Relaxed structures: TiAu2

Biaxial strain was applied to TiAu2 in the (001) plane. Positive strain is tensile. The atoms and the rest of the lattice relaxed, so that the only stress is the imposed one.

TiAu2 (I4/mmm), -0.8% biaxial strain in the (001) plane, spin-polarized, relaxed in PBEsol (VASP):
{"group": "I4/mmm", "cell": {"a": 3.386, "c": 8.517}, "sites": [["Au", "4e", 0, 0, 0.3355], ["Ti", "2a", 0, 0, 0]]}

TiAu2 (I4/mmm), -0.8% biaxial strain in the (001) plane, spin-polarized, relaxed in r2SCAN (VASP):
{"group": "I4/mmm", "cell": {"a": 3.408, "c": 8.658}, "sites": [["Au", "4e", 0, 0, 0.3361], ["Ti", "2a", 0, 0, 0]]}

TiAu2 (I4/mmm), +0.8% biaxial strain in the (001) plane, spin-polarized, relaxed in PBEsol (VASP):
{"group": "I4/mmm", "cell": {"a": 3.441, "c": 8.404}, "sites": [["Au", "4e", 0, 0, 0.3345], ["Ti", "2a", 0, 0, 0]]}

TiAu2 (I4/mmm), +0.8% biaxial strain in the (001) plane, spin-polarized, relaxed in r2SCAN (VASP):
{"group": "I4/mmm", "cell": {"a": 3.463, "c": 8.528}, "sites": [["Au", "4e", 0, 0, 0.3351], ["Ti", "2a", 0, 0, 0]]}

TiAu2 (I4/mmm), +1.6% biaxial strain in the (001) plane, spin-polarized, relaxed in PBEsol (VASP) (doubtful):
{"group": "I4/mmm", "cell": {"a": 3.468, "c": 8.356}, "sites": [["Au", "4e", 0, 0, 0.3341], ["Ti", "2a", 0, 0, 0]]}

TiAu2 (I4/mmm), +1.6% biaxial strain in the (001) plane, spin-polarized, relaxed in r2SCAN (VASP):
{"group": "I4/mmm", "cell": {"a": 3.491, "c": 8.474}, "sites": [["Au", "4e", 0, 0, 0.3346], ["Ti", "2a", 0, 0, 0]]}

TiAu2 (I4/mmm), +1.6% biaxial strain in the (001) plane, spin-polarized, relaxed in PBE (SIESTA):
{"group": "I4/mmm", "cell": {"a": 3.491, "c": 8.648}, "sites": [["Au", "4e", 0, 0, 0.3359], ["Ti", "2a", 0, 0, 0]]}

TiAu2 (I4/mmm), +1.6% biaxial strain in the (001) plane, other dimensions held, spin-polarized, relaxed in PBEsol (VASP):
{"group": "I4/mmm", "cell": {"a": 3.468, "c": 8.457}, "sites": [["Au", "4e", 0, 0, 0.3345], ["Ti", "2a", 0, 0, 0]]}

TiAu2 (I4/mmm), +1.6% biaxial strain in the (001) plane, other dimensions held, spin-polarized, relaxed in r2SCAN (VASP):
{"group": "I4/mmm", "cell": {"a": 3.491, "c": 8.589}, "sites": [["Au", "4e", 0, 0, 0.3352], ["Ti", "2a", 0, 0, 0]]}
